Crystal record: ZnBe4S2Se3 (Imm2)

This crystal was derived from CdHg4S2Se3 (Imm2; itself made from CdHg4Se5 by substitution) by replacing Hg by Be, then replacing Cd by Zn.

We optimised the atoms and lattice with plane-wave r2SCAN in our DFT code, keeping the symmetry. We then ran the hybrid HSE06 (VASP) on the result. For comparison we relaxed it with PBEsol (our DFT code).

Computing times, on virtual CPUs of a shared AMD EPYC server
Method | k-points | One run
r2SCAN (our DFT code) | 7×7×7 | 2 min on 1 CPU
PBEsol (our DFT code) | 7×7×7 | 73 s on 1 CPU
r2SCAN+D4 (our DFT code) | 7×7×7 | 67 s on 1 CPU
TASK (VASP) | 7×7×7 | not given
PBE0-1/3 (VASP) | 4×4×4 | not given
HSE06 (VASP) | 4×4×4 | not given
One run is the wall time to compute the 10-atom cell from scratch, at fixed geometry with those k-points, plus any analysis of its bands, orbitals and charges, which differs between methods.

The formation energy's elemental references include the S8 molecule.

Property | Method and value
Band gap (eV) | r2SCAN gives 2.85, HSE06 gives 3.33, PBEsol gives 2.20
Formation energy (eV/atom) | r2SCAN gives −0.999, PBEsol gives −0.860
Volume per atom (Å³) | r2SCAN gives 17.07, PBEsol gives 16.75
Mean static permittivity | r2SCAN gives 7.9, PBEsol gives 8.2
Bulk modulus (GPa) | PBEsol gives 83
Harmonic-mean electron mass (m_e) | r2SCAN gives 0.445, PBEsol gives 0.445

In r2SCAN the gap is nearly direct; the valence edge is mainly Se p; the conduction edge is mainly Be p. PBE0-1/3 typically makes a semiconductor's gap 1.1 eV too wide. The hybrid PBE0-1/3 in the program VASP disagrees on the band gap, giving 4.61 eV.

At 0 K, r2SCAN finds no imaginary vibration at the zone centre.

The crystal is orthorhombic (Imm2). Its primitive cell in extended XYZ format, in Å:
10
Lattice="0 3.6292 0 3.6292 0 0 -1.8146 1.8146 -12.9585" pbc="T T T"
S 1.815 3.629 -6.401
S 0 1.815 -4.072
Se 0 1.815 -8.862
Se 1.815 3.629 -11.439
Se 1.815 3.629 -1.623
Zn 1.815 1.815 -0.053
Be 0 3.629 -2.906
Be 1.815 1.815 -5.237
Be 0 3.629 -7.562
Be 1.815 1.815 -10.159